Relaxed structures from a DFT study of interstitial Cr in Al2O3 (R-3c)

They can include metastable forms and reference structures, such as a clean host or a free molecule. Learned potentials proposed many of the starting structures, and made any amorphous part.

A periodic cell (Al32CrO48, charge +3, atomic moments summing to 2.7 μB), relaxed in r2SCAN:
81
Lattice="-4.7595 -8.2436 0 -9.5189 0 0 -4.7595 -2.7479 -8.6638" pbc="T T T"
Al -14.271 -8.204 -8.402
Al -11.911 -4.082 -8.408
Al -7.109 -4.089 -8.408
O -13.321 -9.567 -7.553
O -13.572 -6.727 -7.564
O -10.988 -5.493 -7.591
O -6.199 -5.443 -7.561
O -13.534 -4.22 -7.563
O -8.783 -4.187 -7.596
O -11.194 -2.582 -7.555
O -8.71 -9.504 -7.547
O -15.946 -8.334 -7.542
O -11.026 -8.259 -7.545
O -8.785 -6.878 -7.537
O -6.396 -2.574 -7.544
Al -11.972 -6.806 -6.744
Al -7.041 -6.804 -6.73
Al -4.754 -2.8 -6.739
Al -9.515 -2.707 -6.716
Al -9.513 -8.23 -6.469
Cr -9.506 -5.413 -6.258
Al -16.578 -9.628 -6.21
Al -11.962 -9.632 -6.212
Al -14.266 -5.463 -6.236
O -14.972 -9.688 -5.395
O -10.227 -9.575 -5.409
O -7.993 -8.166 -5.408
O -12.598 -8.101 -5.416
O -10.346 -6.985 -5.375
O -15.199 -6.859 -5.401
O -12.585 -5.596 -5.408
O -7.791 -5.611 -5.389
O -5.473 -3.953 -5.401
O -10.272 -3.905 -5.389
O -12.835 -2.696 -5.414
O -8.064 -2.741 -5.395
Al -14.262 -8.221 -4.556
Al -11.889 -4.086 -4.558
Al -7.13 -4.083 -4.552
Al -9.506 -8.219 -4.165
Al -11.902 -6.85 -4.055
Al -4.735 -2.736 -4.056
Al -7.108 -6.815 -4.039
Al -9.509 -2.712 -4.043
O -6.234 -8.225 -3.255
O -13.551 -6.966 -3.272
O -11.133 -5.37 -3.262
O -6.397 -5.325 -3.26
O -3.802 -4.097 -3.274
O -6.394 -2.795 -3.257
O -8.58 -4.096 -3.233
O -11.167 -2.828 -3.224
O -8.778 -1.222 -3.23
O -10.986 -8.184 -3.139
O -8.735 -6.949 -3.145
O -4.039 -1.271 -3.146
Al -4.74 -5.465 -2.569
Al -9.504 -5.446 -2.373
Al -2.357 -1.354 -2.371
Al -7.149 -1.349 -2.373
Al -14.275 -8.229 -1.925
Al -11.869 -4.086 -1.925
Al -7.142 -4.077 -1.923
Al -9.511 -8.206 -1.719
O -5.52 -6.729 -1.143
O -12.793 -5.496 -1.141
O -10.24 -4.21 -1.065
O -5.457 -4.165 -1.143
O -7.86 -2.599 -1.072
O -10.436 -1.34 -1.064
O -12.65 -8.302 -1.033
O -7.851 -8.346 -1.025
O -10.223 -6.707 -1.017
O -8.02 -5.449 -1.034
O -3.102 -2.638 -1.037
O -5.705 -1.326 -1.026
Al -4.771 -2.686 -0.271
Al -7.141 -6.86 -0.24
Al -11.869 -6.831 -0.239
Al -9.511 -2.72 -0.246
Al -4.755 -5.467 -0.117

A periodic cell (Al32CrO48, charge +4, atomic moments summing to 1.8 μB), relaxed in r2SCAN:
81
Lattice="-4.7595 -8.2436 0 -9.5189 0 0 -4.7595 -2.7479 -8.6638" pbc="T T T"
Al -14.266 -8.2 -8.411
Al -11.906 -4.076 -8.413
Al -7.094 -4.085 -8.41
O -13.309 -9.555 -7.559
O -13.572 -6.726 -7.562
O -10.937 -5.51 -7.553
O -6.203 -5.443 -7.555
O -13.523 -4.225 -7.56
O -8.786 -4.19 -7.58
O -8.704 -9.5 -7.542
O -15.939 -8.349 -7.542
O -11.02 -8.256 -7.542
O -8.787 -6.86 -7.532
O -11.181 -2.598 -7.542
O -6.393 -2.572 -7.54
Al -7.035 -6.826 -6.761
Al -11.984 -6.825 -6.728
Al -4.748 -2.801 -6.744
Al -9.496 -2.666 -6.741
Al -9.509 -8.227 -6.468
Al -16.581 -9.635 -6.206
Al -11.954 -9.632 -6.211
Al -14.272 -5.461 -6.237
Cr -9.517 -5.376 -6.245
O -14.972 -9.718 -5.387
O -10.226 -9.564 -5.403
O -7.987 -8.157 -5.409
O -12.598 -8.102 -5.412
O -10.337 -6.955 -5.386
O -15.235 -6.85 -5.403
O -12.593 -5.598 -5.405
O -7.879 -5.591 -5.422
O -10.271 -4 -5.432
O -5.482 -3.948 -5.404
O -12.83 -2.706 -5.412
O -8.082 -2.742 -5.399
Al -14.269 -8.215 -4.558
Al -11.922 -4.099 -4.531
Al -7.126 -4.056 -4.544
Al -9.508 -8.222 -4.164
Al -4.737 -2.729 -4.053
Al -11.914 -6.85 -4.04
Al -7.112 -6.842 -4.032
Al -9.488 -2.672 -4.009
O -6.23 -8.24 -3.258
O -13.563 -6.963 -3.276
O -11.138 -5.371 -3.261
O -6.419 -5.326 -3.287
O -3.813 -4.097 -3.267
O -6.399 -2.79 -3.258
O -8.736 -6.948 -3.152
O -8.592 -4.088 -3.246
O -11.156 -2.842 -3.247
O -8.767 -1.206 -3.22
O -10.984 -8.178 -3.139
O -4.036 -1.271 -3.144
Al -4.759 -5.467 -2.575
Al -9.505 -5.447 -2.373
Al -2.353 -1.364 -2.373
Al -7.139 -1.341 -2.365
Al -14.27 -8.226 -1.917
Al -11.866 -4.095 -1.919
Al -7.147 -4.075 -1.923
Al -9.506 -8.206 -1.72
O -5.528 -6.727 -1.152
O -12.794 -5.492 -1.135
O -10.236 -4.208 -1.064
O -5.462 -4.168 -1.145
O -7.845 -2.601 -1.058
O -10.43 -1.343 -1.065
O -7.85 -8.352 -1.018
O -12.642 -8.299 -1.027
O -10.219 -6.709 -1.018
O -8.021 -5.446 -1.042
O -3.088 -2.639 -1.039
O -5.696 -1.33 -1.017
Al -4.75 -2.694 -0.302
Al -7.142 -6.858 -0.247
Al -11.866 -6.827 -0.242
Al -9.502 -2.719 -0.246
Al -4.761 -5.476 -0.122

A periodic cell (Al32CrO48, charge +5, atomic moments summing to 0.9 μB), relaxed in r2SCAN:
81
Lattice="-4.7595 -8.2436 0 -9.5189 0 0 -4.7595 -2.7479 -8.6638" pbc="T T T"
Al -14.26 -8.203 -8.422
Al -11.911 -4.072 -8.412
Al -7.078 -4.084 -8.422
O -13.304 -9.549 -7.557
O -15.928 -8.372 -7.552
O -13.587 -6.724 -7.558
O -13.529 -4.231 -7.558
O -8.703 -9.502 -7.54
O -11.019 -8.25 -7.542
O -8.775 -6.854 -7.548
O -10.92 -5.516 -7.537
O -6.233 -5.44 -7.528
O -8.804 -4.197 -7.55
O -11.176 -2.61 -7.533
O -6.397 -2.573 -7.537
Al -7.021 -6.87 -6.79
Al -11.999 -6.829 -6.728
Al -4.75 -2.802 -6.746
Al -9.498 -2.631 -6.734
Al -9.509 -8.219 -6.479
Cr -9.494 -5.36 -6.272
Al -16.587 -9.644 -6.208
Al -11.945 -9.626 -6.211
Al -14.284 -5.453 -6.229
O -7.984 -5.56 -5.456
O -10.274 -4.031 -5.46
O -14.975 -9.721 -5.38
O -10.221 -9.542 -5.398
O -12.588 -8.093 -5.409
O -7.984 -8.137 -5.418
O -10.314 -6.908 -5.409
O -15.265 -6.842 -5.398
O -12.6 -5.599 -5.407
O -5.496 -3.94 -5.398
O -12.836 -2.705 -5.409
O -8.088 -2.736 -5.397
Al -14.262 -8.214 -4.557
Al -11.933 -4.104 -4.528
Al -7.117 -4.009 -4.507
Al -9.5 -8.221 -4.162
Al -7.083 -6.875 -3.997
Al -11.922 -6.843 -4.026
Al -9.487 -2.655 -3.988
Al -4.729 -2.723 -4.049
O -13.573 -6.961 -3.279
O -11.137 -5.368 -3.265
O -6.432 -5.325 -3.305
O -8.594 -4.081 -3.251
O -3.815 -4.095 -3.263
O -11.155 -2.851 -3.255
O -6.218 -8.261 -3.25
O -8.721 -6.933 -3.175
O -6.392 -2.782 -3.245
O -8.757 -1.2 -3.216
O -10.975 -8.17 -3.139
O -4.031 -1.265 -3.139
Al -4.765 -5.464 -2.58
Al -9.505 -5.448 -2.376
Al -2.349 -1.376 -2.372
Al -7.136 -1.334 -2.361
Al -14.267 -8.231 -1.912
Al -11.864 -4.104 -1.917
Al -7.152 -4.078 -1.907
Al -9.503 -8.215 -1.715
O -5.534 -6.736 -1.158
O -5.465 -4.187 -1.154
O -12.794 -5.499 -1.136
O -10.236 -4.208 -1.062
O -10.426 -1.352 -1.06
O -7.852 -8.359 -1.009
O -12.634 -8.303 -1.026
O -10.21 -6.714 -1.025
O -8.021 -5.449 -1.044
O -7.837 -2.601 -1.049
O -3.084 -2.64 -1.038
O -5.684 -1.338 -1
Al -11.858 -6.83 -0.252
Al -4.747 -2.727 -0.339
Al -7.143 -6.861 -0.248
Al -9.495 -2.724 -0.246
Al -4.762 -5.498 -0.126

A periodic cell (Al76CrO114, charge +4, atomic moments summing to 1.8 μB), relaxed in r2SCAN:
191
Lattice="7.1392 9.6176 4.3319 11.8987 -1.3739 -4.3319 -4.7595 10.9915 -4.3319" pbc="T T T"
O 7.867 8.121 -7.58
O 8.033 10.978 -7.587
O 5.476 9.685 -7.498
Al 7.16 9.594 -6.704
Al 7.136 6.857 -6.238
Al 9.527 10.997 -6.244
Al 4.755 10.989 -6.047
O 8.76 4.192 -5.439
O 6.224 5.479 -5.401
O 10.951 5.485 -5.425
O 4.035 6.748 -5.414
O 8.797 6.74 -5.403
O 1.647 8.347 -5.411
O 6.423 8.342 -5.403
O 11.181 8.353 -5.407
O 3.825 9.601 -5.372
O 8.603 9.617 -5.413
O 1.634 10.874 -5.404
O 6.425 10.877 -5.376
O 11.177 10.881 -5.414
O 4.021 12.497 -5.379
O 8.79 12.484 -5.42
O 10.978 13.744 -5.404
O 6.215 13.757 -5.413
O 8.792 15.006 -5.408
Al -0.004 8.246 -4.578
Al 4.766 8.216 -4.57
Al 9.527 8.257 -4.571
Al 2.349 12.371 -4.572
Al 7.156 12.387 -4.575
Al 11.892 12.369 -4.572
Al 9.51 16.479 -4.551
Al 7.088 4.115 -4.517
Al 11.91 4.166 -4.549
Al 4.75 5.493 -4.077
Al -2.377 9.626 -4.089
Al 2.361 9.599 -4.078
Al 7.164 9.611 -4.078
Al 11.887 9.622 -4.101
Al 9.524 13.746 -4.082
Al 4.749 13.767 -4.082
Al 11.93 1.396 -4.021
Al 9.537 5.55 -4.042
Al 11.917 17.809 -4.039
O 7.879 2.837 -3.263
O 10.427 4.126 -3.275
O 7.877 5.368 -3.255
O -1.452 8.26 -3.255
O 5.495 9.489 -3.273
O 3.091 11.109 -3.274
O 12.616 11.1 -3.252
O 5.69 12.382 -3.275
O 10.256 17.774 -3.256
O 8.036 0.025 -3.159
O 10.284 1.271 -3.176
O 12.621 2.884 -3.249
O 5.676 4.111 -3.236
O 3.102 5.378 -3.241
O 12.624 5.4 -3.244
O 0.721 6.98 -3.244
O 5.491 6.972 -3.239
O 10.264 7.002 -3.242
O 3.299 8.228 -3.245
O 8.07 8.239 -3.242
O 12.856 8.269 -3.241
O 0.726 9.505 -3.236
O 10.253 9.51 -3.248
O -1.66 11.108 -3.24
O 7.88 11.109 -3.246
O 0.912 12.37 -3.238
O 10.445 12.373 -3.243
O -1.673 13.634 -3.248
O 3.096 13.639 -3.245
O 7.87 13.635 -3.244
O 12.641 13.616 -3.231
O 5.484 15.232 -3.238
O 10.256 15.234 -3.245
O 15.02 15.206 -3.231
O 8.065 16.495 -3.241
O 12.837 16.463 -3.239
Al 4.759 10.99 -2.6
Al 4.74 2.746 -2.385
Al 9.517 2.774 -2.377
Al 14.281 2.757 -2.392
Al -2.365 6.94 -2.424
Al 2.374 6.863 -2.409
Al 7.144 6.867 -2.408
Al 11.891 6.872 -2.393
Al -0.009 10.991 -2.409
Al 9.53 10.995 -2.412
Al 14.186 11.014 -2.4
Al 2.369 15.127 -2.424
Al 7.141 15.125 -2.418
Al 11.9 15.101 -2.391
Al 9.491 19.221 -2.372
Al 4.746 0 -1.91
Al 2.391 4.136 -1.913
Al 7.127 4.123 -1.897
Al 11.903 4.135 -1.902
Al 0.001 8.247 -1.933
Al 4.753 8.216 -1.943
Al 9.528 8.25 -1.925
Al 14.199 8.2 -1.9
Al 2.352 12.382 -1.947
Al 7.168 12.373 -1.95
Al 11.879 12.373 -1.919
Cr 16.655 12.455 -1.942
Al -0.006 16.471 -1.916
Al 4.756 16.506 -1.936
Al 9.521 16.479 -1.915
O 3.985 9.722 -1.152
O 4.019 1.489 -1.073
O 1.405 2.734 -1.074
O 6.206 2.749 -1.081
O -0.751 3.994 -1.095
O 4.019 4.01 -1.069
O 8.785 4.019 -1.084
O 1.64 5.6 -1.076
O 6.406 5.616 -1.085
O 11.162 5.614 -1.082
O 15.926 5.645 -1.076
O 3.828 6.872 -1.067
O 8.59 6.882 -1.083
O 13.351 6.856 -1.068
O 1.636 8.11 -1.076
O 11.182 8.135 -1.086
O 6.389 8.155 -1.063
O 15.932 8.275 -1.091
O 8.811 9.733 -1.082
O 13.571 9.736 -1.082
O 15.837 10.88 -1.068
O 1.485 10.999 -1.059
O 6.237 10.968 -1.142
O 10.986 10.995 -1.076
O 8.789 12.25 -1.067
O 13.585 12.231 -1.08
O 4.043 12.293 -1.149
O 6.406 13.828 -1.065
O 11.176 13.845 -1.069
O 1.661 13.858 -1.061
O 3.819 15.142 -1.084
O 8.595 15.105 -1.082
O 1.643 16.39 -1.078
O 6.401 16.367 -1.076
O 4.02 17.986 -1.088
O 6.21 19.233 -1.082
Al 2.344 9.575 -0.279
Al 7.189 9.612 -0.283
Al 4.744 13.795 -0.342
Al 2.389 1.372 -0.22
Al 4.755 5.492 -0.24
Al 9.513 5.507 -0.241
Al 11.881 9.613 -0.228
Al 9.527 13.736 -0.24
Al 2.387 17.863 -0.234
Al 4.748 10.982 -0.136
Al 2.381 6.862 0.246
Al 7.137 6.862 0.23
Al 16.656 9.604 0.157
Al 9.533 10.993 0.238
Al 2.355 15.145 0.219
Al 7.172 15.13 0.217
Al 4.745 2.751 0.253
Al 11.893 6.87 0.255
Al 14.225 10.983 0.302
O 5.477 4.235 1.089
O 3.302 5.51 1.101
O 8.057 5.505 1.08
O 5.493 6.75 1.079
O 10.241 6.764 1.081
O 3.108 8.389 1.099
O 7.83 8.372 1.087
O 12.626 8.361 1.081
O 10.429 9.616 1.087
O 5.55 9.702 1.109
O 7.841 10.857 1.092
O 12.601 10.88 1.093
O 3.245 10.957 1.113
O 5.488 12.338 1.121
O 10.224 12.475 1.105
O 3.335 13.701 1.084
O 8.05 13.752 1.086
O 5.48 15.011 1.06
Al 4.747 8.154 1.917
Al 9.532 8.238 1.923
Al 7.238 12.375 1.9
Al 4.756 10.978 2.18
Al 7.207 9.56 2.426
O 6.188 8.262 3.247
O 6.278 11.04 3.235
O 8.796 9.513 3.262

A periodic cell (Al76CrO114, charge +2, atomic moments summing to 1.8 μB), relaxed in r2SCAN:
191
Lattice="7.1392 9.6176 4.3319 11.8987 -1.3739 -4.3319 -4.7595 10.9915 -4.3319" pbc="T T T"
O 7.871 8.127 -7.579
O 5.491 9.728 -7.581
O 8.074 10.977 -7.578
Al 7.149 9.609 -6.732
Al 7.13 6.878 -6.264
Al 9.525 10.993 -6.256
Al 4.751 10.954 -6.234
O 8.75 4.218 -5.415
O 6.204 5.511 -5.418
O 10.96 5.492 -5.417
O 4.027 6.759 -5.412
O 8.787 6.76 -5.415
O 1.65 8.355 -5.415
O 6.408 8.36 -5.417
O 11.166 8.355 -5.416
O 3.833 9.607 -5.412
O 8.593 9.623 -5.416
O 1.654 10.88 -5.422
O 6.406 10.892 -5.422
O 11.169 10.879 -5.418
O 4.042 12.454 -5.365
O 8.789 12.48 -5.422
O 10.978 13.739 -5.415
O 6.232 13.761 -5.365
O 8.802 15.004 -5.411
Al 7.055 4.152 -4.577
Al 11.966 4.18 -4.577
Al 0.002 8.249 -4.577
Al 4.758 8.239 -4.568
Al 9.519 8.271 -4.575
Al 2.362 12.355 -4.556
Al 7.158 12.356 -4.556
Al 11.893 12.365 -4.577
Al 9.524 16.489 -4.568
Cr 9.519 2.748 -4.332
Al 11.983 1.345 -4.087
Al 4.736 5.51 -4.089
Al 9.502 5.584 -4.087
Al -2.378 9.623 -4.097
Al 2.377 9.612 -4.087
Al 7.137 9.614 -4.089
Al 11.893 9.616 -4.097
Al 9.525 13.74 -4.087
Al 11.898 17.834 -4.088
Al 4.759 13.74 -3.95
O 8.061 8.239 -3.255
O -1.453 8.255 -3.253
O 5.488 9.503 -3.253
O 10.246 9.509 -3.252
O -1.647 11.103 -3.252
O 7.869 11.099 -3.251
O 12.615 11.101 -3.253
O 0.918 12.367 -3.25
O -1.655 13.63 -3.255
O 8.065 16.489 -3.253
O 8.077 0.004 -3.247
O 10.288 1.277 -3.249
O 7.86 2.818 -3.249
O 12.617 2.872 -3.247
O 5.679 4.121 -3.249
O 10.408 4.149 -3.249
O 3.101 5.384 -3.248
O 7.862 5.369 -3.247
O 12.627 5.387 -3.249
O 0.726 6.982 -3.242
O 5.487 6.979 -3.248
O 10.254 7 -3.246
O 3.302 8.243 -3.246
O 12.824 8.248 -3.247
O 0.729 9.507 -3.249
O 3.102 11.1 -3.249
O 5.688 12.356 -3.227
O 10.44 12.366 -3.249
O 3.096 13.627 -3.227
O 7.874 13.624 -3.248
O 12.628 13.625 -3.242
O 5.493 15.236 -3.227
O 10.249 15.225 -3.246
O 15.012 15.213 -3.242
O 12.825 16.482 -3.248
O 10.251 17.75 -3.248
Al 4.748 2.744 -2.4
Al 14.29 2.749 -2.401
Al -2.371 6.908 -2.43
Al 2.382 6.876 -2.408
Al 7.132 6.88 -2.402
Al 11.901 6.882 -2.4
Al -0.003 10.99 -2.409
Al 4.754 10.972 -2.411
Al 9.521 10.99 -2.409
Al 14.24 10.98 -2.431
Al 2.366 15.128 -2.41
Al 7.158 15.118 -2.411
Al 11.892 15.112 -2.408
Al 9.514 19.225 -2.402
Al 9.519 2.749 -2.103
Al 4.757 -0.006 -1.924
Al 2.391 4.126 -1.932
Al 7.11 4.149 -1.902
Al 11.936 4.133 -1.902
Al 4.759 8.241 -1.923
Al 9.514 8.249 -1.924
Al 14.276 8.232 -1.932
Al 0.005 8.254 -1.931
Al 2.36 12.361 -1.922
Al 7.153 12.351 -1.922
Al 11.887 12.365 -1.931
Al -0.002 16.489 -1.923
Al 4.765 16.507 -1.921
Al 9.521 16.489 -1.923
O 4.038 1.487 -1.084
O 1.46 2.75 -1.083
O 6.229 2.746 -1.09
O 4.036 4.01 -1.084
O -0.721 4.052 -1.082
O 1.67 5.611 -1.086
O 6.403 5.618 -1.079
O 11.162 5.598 -1.09
O 15.931 5.604 -1.08
O 3.839 6.873 -1.08
O 8.595 6.867 -1.09
O 13.353 6.865 -1.085
O 1.647 8.129 -1.077
O 6.41 8.133 -1.083
O 11.167 8.126 -1.084
O 15.923 8.114 -1.086
O 4.027 9.726 -1.082
O 8.791 9.729 -1.086
O 13.55 9.726 -1.083
O 1.454 10.99 -1.08
O 6.217 10.984 -1.084
O 10.978 10.989 -1.084
O 15.769 10.966 -1.084
O 4.026 12.243 -1.105
O 13.56 12.241 -1.085
O 8.793 12.252 -1.079
O 11.174 13.849 -1.077
O 1.644 13.855 -1.084
O 6.422 13.852 -1.105
O 3.83 15.123 -1.105
O 8.601 15.112 -1.082
O 1.65 16.38 -1.081
O 6.417 16.379 -1.084
O 4.031 17.977 -1.079
O 6.217 19.236 -1.086
O 8.763 4.013 -1.033
Al 4.76 13.74 -0.382
Al 2.403 1.36 -0.244
Al 4.755 5.5 -0.235
Al 9.518 5.517 -0.224
Al 16.675 9.53 -0.245
Al 2.375 9.617 -0.244
Al 7.143 9.613 -0.245
Al 11.874 9.605 -0.243
Al 9.521 13.735 -0.244
Al 2.382 17.866 -0.244
Al 4.757 2.752 0.244
Al 2.404 6.883 0.244
Al 7.136 6.875 0.245
Al 11.903 6.87 0.244
Al 14.21 10.934 0.245
Al 4.76 10.97 0.224
Al 9.523 10.988 0.235
Al 2.361 15.123 0.224
Al 7.157 15.125 0.224
O 5.514 12.475 1.033
O 3.286 13.718 1.033
O 5.476 15.025 1.033
O 5.486 4.236 1.079
O 3.3 5.498 1.084
O 8.061 5.504 1.084
O 5.488 6.759 1.086
O 10.251 6.762 1.081
O 3.112 8.362 1.084
O 7.868 8.354 1.083
O 12.632 8.358 1.077
O 5.684 9.62 1.09
O 10.439 9.615 1.08
O 3.116 10.889 1.09
O 7.875 10.871 1.079
O 12.608 10.877 1.086
O 10.242 12.477 1.085
O 8.049 13.742 1.09
Al 4.764 8.239 1.924
Al 9.519 8.247 1.923
Al 7.168 12.339 1.902
Al 4.758 13.739 2.104
Al 7.146 9.608 2.401
O 8.791 9.509 3.248
O 6.416 11.119 3.246
O 6.217 8.249 3.255

A periodic cell (Al76CrO114), relaxed in r2SCAN:
191
Lattice="7.1392 9.6176 4.3319 11.8987 -1.3739 -4.3319 -4.7595 10.9915 -4.3319" pbc="T T T"
O 7.869 8.133 -7.584
O 5.49 9.683 -7.575
O 8.083 10.98 -7.583
Al 7.144 9.615 -6.741
Al 7.135 6.872 -6.255
Al 4.763 10.964 -6.262
Al 9.522 10.993 -6.26
O 8.717 4.351 -5.443
O 6.196 5.507 -5.413
O 10.977 5.51 -5.429
O 4.023 6.763 -5.413
O 8.789 6.804 -5.42
O 1.65 8.355 -5.414
O 6.411 8.354 -5.412
O 11.174 8.363 -5.417
O 3.836 9.611 -5.409
O 8.599 9.626 -5.415
O 1.65 10.878 -5.414
O 6.412 10.874 -5.404
O 11.17 10.881 -5.417
O 4.04 12.462 -5.38
O 8.793 12.477 -5.414
O 10.978 13.738 -5.414
O 6.226 13.754 -5.379
O 8.797 15.004 -5.409
Al 7.103 4.125 -4.574
Al 11.919 4.152 -4.574
Al 0 8.246 -4.574
Al 4.76 8.243 -4.571
Al 9.522 8.263 -4.573
Al 2.37 12.36 -4.568
Al 7.15 12.36 -4.567
Al 11.897 12.364 -4.574
Al 9.52 16.488 -4.571
Cr 9.519 2.748 -4.331
Al 11.935 1.371 -4.09
Al 4.744 5.509 -4.091
Al 9.503 5.528 -4.09
Al -2.38 9.618 -4.093
Al 2.38 9.615 -4.09
Al 7.138 9.616 -4.093
Al 11.898 9.617 -4.093
Al 9.521 13.741 -4.09
Al 11.896 17.842 -4.091
Al 4.759 13.739 -4.004
O 0.73 6.984 -3.25
O 10.247 7.005 -3.251
O 12.82 8.244 -3.252
O -1.455 8.251 -3.255
O 0.73 9.506 -3.25
O 10.248 9.515 -3.251
O -1.643 11.098 -3.251
O 12.62 11.101 -3.255
O 12.625 13.627 -3.25
O 15.007 15.231 -3.26
O 8.061 -0.014 -3.236
O 10.322 1.142 -3.222
O 7.727 2.857 -3.222
O 12.641 2.866 -3.235
O 5.641 4.145 -3.243
O 10.508 4.245 -3.221
O 3.102 5.39 -3.25
O 7.855 5.393 -3.235
O 12.667 5.408 -3.243
O 5.483 6.988 -3.247
O 3.302 8.244 -3.247
O 8.058 8.252 -3.244
O 5.488 9.506 -3.249
O 3.106 11.1 -3.248
O 7.869 11.102 -3.249
O 0.922 12.366 -3.249
O 5.686 12.359 -3.234
O 10.44 12.367 -3.25
O -1.643 13.627 -3.244
O 3.101 13.627 -3.234
O 7.872 13.627 -3.247
O 5.492 15.231 -3.234
O 10.248 15.224 -3.247
O 8.062 16.487 -3.249
O 12.819 16.479 -3.249
O 10.244 17.742 -3.247
Al 4.755 2.745 -2.409
Al 14.287 2.748 -2.405
Al -2.383 6.897 -2.402
Al 2.379 6.873 -2.404
Al 7.134 6.877 -2.405
Al 11.898 6.875 -2.409
Al 0.001 10.991 -2.407
Al 4.757 10.98 -2.407
Al 9.52 10.992 -2.407
Al 14.255 10.975 -2.403
Al 2.371 15.122 -2.406
Al 7.151 15.117 -2.407
Al 11.896 15.112 -2.404
Al 9.516 19.228 -2.405
Al 9.52 2.748 -2.191
Al 4.76 -0.004 -1.928
Al 2.384 4.125 -1.923
Al 7.113 4.133 -1.93
Al 11.921 4.139 -1.93
Al 4.761 8.244 -1.925
Al 9.516 8.245 -1.928
Al 14.279 8.238 -1.923
Al 0.004 8.251 -1.927
Al 2.368 12.362 -1.925
Al 7.148 12.357 -1.925
Al 11.89 12.365 -1.928
Al 0 16.486 -1.925
Al 4.763 16.499 -1.925
Al 9.518 16.488 -1.926
O 4.038 1.48 -1.083
O 1.498 2.725 -1.089
O 6.212 2.75 -1.072
O -0.589 4.013 -1.11
O 4.03 4.011 -1.08
O 1.671 5.62 -1.081
O 6.406 5.612 -1.077
O 11.175 5.611 -1.072
O 15.93 5.598 -1.081
O 3.845 6.874 -1.081
O 8.595 6.871 -1.082
O 13.357 6.87 -1.08
O 1.656 8.139 -1.088
O 6.411 8.134 -1.082
O 11.162 8.13 -1.083
O 15.931 8.109 -1.081
O 4.03 9.729 -1.084
O 8.79 9.729 -1.085
O 13.511 9.705 -1.089
O 15.67 10.87 -1.112
O 1.457 10.992 -1.083
O 6.219 10.988 -1.085
O 10.968 10.991 -1.085
O 4.028 12.248 -1.098
O 13.536 12.248 -1.098
O 8.79 12.254 -1.083
O 1.647 13.852 -1.085
O 6.418 13.851 -1.098
O 11.161 13.852 -1.088
O 3.833 15.12 -1.098
O 8.597 15.113 -1.083
O 1.651 16.376 -1.083
O 6.413 16.379 -1.085
O 4.031 17.973 -1.083
O 6.218 19.235 -1.085
O 8.773 4.01 -1.048
Al 4.76 13.74 -0.328
Al 2.395 1.362 -0.241
Al 4.759 5.496 -0.239
Al 9.519 5.507 -0.236
Al 2.378 9.617 -0.239
Al 7.142 9.617 -0.242
Al 11.881 9.611 -0.241
Al 16.675 9.586 -0.243
Al 9.52 13.738 -0.239
Al 2.381 17.863 -0.239
Al 4.758 2.75 0.239
Al 2.398 6.876 0.241
Al 7.137 6.871 0.241
Al 11.901 6.87 0.239
Al 4.76 10.98 0.235
Al 9.52 10.991 0.239
Al 14.258 10.962 0.241
Al 2.369 15.119 0.236
Al 7.149 15.119 0.235
O 5.506 12.477 1.047
O 3.293 13.725 1.047
O 5.479 15.017 1.048
O 5.489 4.234 1.083
O 3.31 5.496 1.085
O 8.06 5.5 1.085
O 5.489 6.758 1.085
O 10.248 6.759 1.083
O 12.623 8.348 1.087
O 3.117 8.358 1.082
O 7.868 8.354 1.081
O 5.683 9.616 1.081
O 10.433 9.613 1.081
O 3.104 10.876 1.072
O 7.873 10.875 1.077
O 12.608 10.868 1.081
O 10.248 12.476 1.08
O 8.067 13.738 1.072
Al 4.763 8.242 1.928
Al 9.518 8.244 1.925
Al 7.165 12.354 1.929
Al 4.758 13.739 2.191
Al 7.144 9.61 2.404
O 6.221 8.236 3.244
O 8.795 9.499 3.247
O 6.423 11.095 3.234
